Crystal record: Fe2Co3Sb4 (Cm)

Fe2Co3Sb4 was derived from Fe5Sb4 (I4/m) by replacing 60% of the Fe by Co in an ordered pattern.

The geometry is from PBEsol (VASP, 450 eV cutoff) under symmetry constraints. Single-point runs followed with r2SCAN (VASP). Values from the machine-learned potential SevenNet-l3i5 follow a separate relaxation.

Computing times, on virtual CPUs of a shared Intel Xeon server
Method | k-points | One run
PBEsol (VASP) | 9×9×9 | not given
r2SCAN (VASP) | 9×9×9 | not given
SevenNet-l3i5 | n/a | under 1 s on 1 CPU
PBEsol+DMFT (w2dynamics) | 10×10×10 | 27 min on 16 CPUs
One run is the wall time to compute the 9-atom cell from scratch, at fixed geometry with those k-points, plus any analysis of its bands, orbitals and charges, which differs between methods. DMFT's k-points and times are for primitive cells, which can have fewer atoms, and one run covers its bands and all the iterations of its loop.

The density of states is a broadened average over interpolated bands, and can be 20% or more from the value at the Fermi level itself. The spins were started parallel, and another order may lie lower.

data_Fe2Co3Sb4
_symmetry_space_group_name_H-M 'Cm'
_symmetry_Int_Tables_number 8
_cell_length_a 13.194
_cell_length_b 3.44
_cell_length_c 9.304
_cell_angle_alpha 90
_cell_angle_beta 134.55
_cell_angle_gamma 90
loop_
_atom_site_label
_atom_site_fract_x
_atom_site_fract_y
_atom_site_fract_z
Fe1 0.9985 0 0.0018
Co1 0.3211 0 0.7499
Co2 0.6814 0 0.2523
Co3 0.5695 0 0.8879
Fe2 0.432 0 0.1098
Sb1 0.1034 0 0.3795
Sb2 0.8987 0 0.6254
Sb3 0.7257 0 0.826
Sb4 0.2698 0 0.1675

Formation energy (eV/atom): PBEsol gives −0.081, SevenNet-l3i5 gives −0.095
Spin moment per atom (μB): PBEsol gives 0.45, r2SCAN gives 0.84
Volume per atom (Å³): PBEsol gives 16.72, SevenNet-l3i5 gives 16.85
Bulk modulus (GPa): SevenNet-l3i5 gives 82
Density of states within 0.4 eV of E_F (states/eV per atom): PBEsol gives 0.76, r2SCAN gives 0.60

It has no band gap in PBEsol, and the states at the Fermi level are mainly Co d and Fe d. Dynamical mean-field theory (PBEsol+DMFT in w2dynamics; U = 7.3 eV and J = 0.88 eV on Co d; U = 6.6 eV and J = 0.82 eV on Fe d; a static U of 2 eV on Sb p) describes the paramagnet at 600 K. Such results depend on U and J, and some true Mott insulators stay metals. The paramagnet is a bad metal, in which d electrons of Fe scatter too strongly to form quasiparticles, so it has no mass enhancement. It has unscreened d moments of up to 2.2 μB.

At 0 K, SevenNet-l3i5 finds it unstable, with imaginary vibration in a supercell of 72 atoms (down to 45i cm⁻¹).